Relaxed structures: NbS2

One point defect at a time was put into a sheet of NbS2: S vacancy; Nb vacancy; S-on-Nb antisite. The perfect cell has 36 atoms. Its lattice was held, and the atoms relaxed.

A sheet of NbS2, relaxed in PBE (GPAW):
36
Lattice="0 11.5782 0 -10.027 -5.7891 0 0 0 16.1291" pbc="T T F"
S -6.685 -3.859 6.501
S -8.356 -0.965 6.501
S -5.013 -0.965 6.501
S -1.671 -0.965 6.501
S -6.685 1.93 6.501
S -3.342 1.93 6.501
S 0 1.93 6.501
S -8.356 4.824 6.501
S -5.013 4.824 6.501
S -1.671 4.824 6.501
S -3.342 7.719 6.501
S 0 7.719 6.501
Nb -8.356 -2.895 8.063
Nb -5.013 -2.895 8.063
Nb -6.685 0 8.063
Nb -3.342 0 8.063
Nb 0 0 8.063
Nb -8.356 2.895 8.063
Nb -5.013 2.895 8.063
Nb -1.671 2.895 8.063
Nb -6.685 5.789 8.063
Nb -3.342 5.789 8.063
Nb 0 5.789 8.063
Nb -1.671 8.684 8.063
S -6.685 -3.859 9.625
S -8.356 -0.965 9.625
S -5.013 -0.965 9.625
S -1.671 -0.965 9.625
S -6.685 1.93 9.625
S -3.342 1.93 9.625
S 0 1.93 9.625
S -8.356 4.824 9.625
S -5.013 4.824 9.625
S -1.671 4.824 9.625
S -3.342 7.719 9.625
S 0 7.719 9.625

A neutral S vacancy in a sheet of NbS2, 36-atom cell, relaxed in PBE (GPAW):
35
Lattice="0 11.5782 0 -10.027 -5.7891 0 0 0 16.1291" pbc="T T F"
S -6.687 -3.859 6.499
S -8.357 -0.967 6.499
S -1.67 -0.963 6.499
S -4.964 -0.936 6.495
S -6.685 1.93 6.526
S -3.34 1.93 6.499
S -8.357 4.826 6.499
S -1.67 4.822 6.499
S -5.063 4.853 6.495
S -3.342 7.719 6.526
S 0 7.661 6.495
Nb -8.114 -2.755 8.119
Nb -5.013 -2.841 8.062
Nb -6.639 -0.027 8.062
Nb -3.31 0.018 8.088
Nb -8.402 2.868 8.062
Nb -5.013 2.948 8.062
Nb -1.913 3.034 8.119
Nb -6.717 5.808 8.088
Nb -3.388 5.763 8.062
Nb 0 5.752 8.088
Nb -1.625 8.657 8.062
Nb 0 11.299 8.119
S 0 1.93 9.01
S -4.97 -0.94 9.643
S -6.685 1.93 9.598
S -5.057 4.849 9.643
S -3.342 7.719 9.598
S 0 7.668 9.643
S -8.316 -0.922 9.683
S -3.4 1.943 9.683
S -8.339 4.768 9.683
S -1.711 4.867 9.683
S -6.627 7.732 9.683
S -1.688 10.557 9.683

A neutral Nb vacancy in a sheet of NbS2, 36-atom cell, relaxed in PBE (GPAW):
35
Lattice="0 11.5782 0 -10.027 -5.7891 0 0 0 16.1291" pbc="T T F"
S -1.815 -1.048 6.401
S 0 2.096 6.401
S -8.212 4.741 6.401
S -6.728 -3.884 6.549
S -5.045 -0.974 6.504
S -8.348 -0.933 6.504
S -6.661 1.907 6.504
S -3.299 1.905 6.549
S -4.982 4.815 6.504
S -1.679 4.856 6.504
S -3.366 7.696 6.504
S 0 7.769 6.549
Nb -8.477 -2.9 8.063
Nb -4.995 -2.884 8.063
Nb -3.278 -0.102 8.063
Nb -6.685 0 8.063
Nb -5.032 2.905 8.063
Nb -1.55 2.889 8.063
Nb -8.3 3.002 8.063
Nb -6.749 5.687 8.063
Nb -3.342 5.789 8.063
Nb 0 5.768 8.063
Nb -1.727 8.791 8.063
S -6.728 -3.884 9.577
S -5.045 -0.974 9.621
S -8.348 -0.933 9.621
S -6.661 1.907 9.621
S -3.299 1.905 9.577
S -4.982 4.815 9.621
S -1.679 4.856 9.621
S -3.366 7.696 9.621
S 0 7.769 9.577
S -1.815 -1.048 9.724
S 0 2.096 9.724
S -8.212 4.741 9.724

A neutral S-on-Nb antisite in a sheet of NbS2, 36-atom cell, relaxed in PBE (GPAW):
36
Lattice="0 11.5782 0 -10.027 -5.7891 0 0 0 16.1291" pbc="T T F"
S -1.917 -1.104 6.364
S -6.681 -3.854 6.499
S -8.374 -0.966 6.485
S -5.085 -0.952 6.514
S -6.68 1.935 6.497
S -3.334 1.9 6.528
S -0.035 1.971 6.49
S -8.34 4.778 6.49
S -5.026 4.813 6.485
S -1.667 4.83 6.497
S -3.37 7.655 6.514
S -0.024 7.746 6.528
S -9.332 -5.385 8.066
Nb -8.341 -2.891 8.061
Nb -4.985 -2.875 8.061
Nb -3.3 -0.119 8.061
Nb -6.749 -0.006 8.061
Nb -8.345 2.897 8.062
Nb -5.025 2.898 8.062
Nb -1.666 2.908 8.062
Nb -3.383 5.741 8.061
Nb -6.677 5.804 8.061
Nb -0.005 5.781 8.062
Nb -1.756 8.785 8.061
S -6.681 -3.854 9.623
S -8.374 -0.966 9.638
S -5.084 -0.952 9.608
S -6.679 1.935 9.626
S -3.334 1.899 9.595
S -0.033 1.971 9.635
S -8.339 4.78 9.635
S -5.026 4.814 9.638
S -1.667 4.831 9.626
S -3.37 7.656 9.608
S -0.025 7.746 9.595
S -1.914 -1.102 9.756
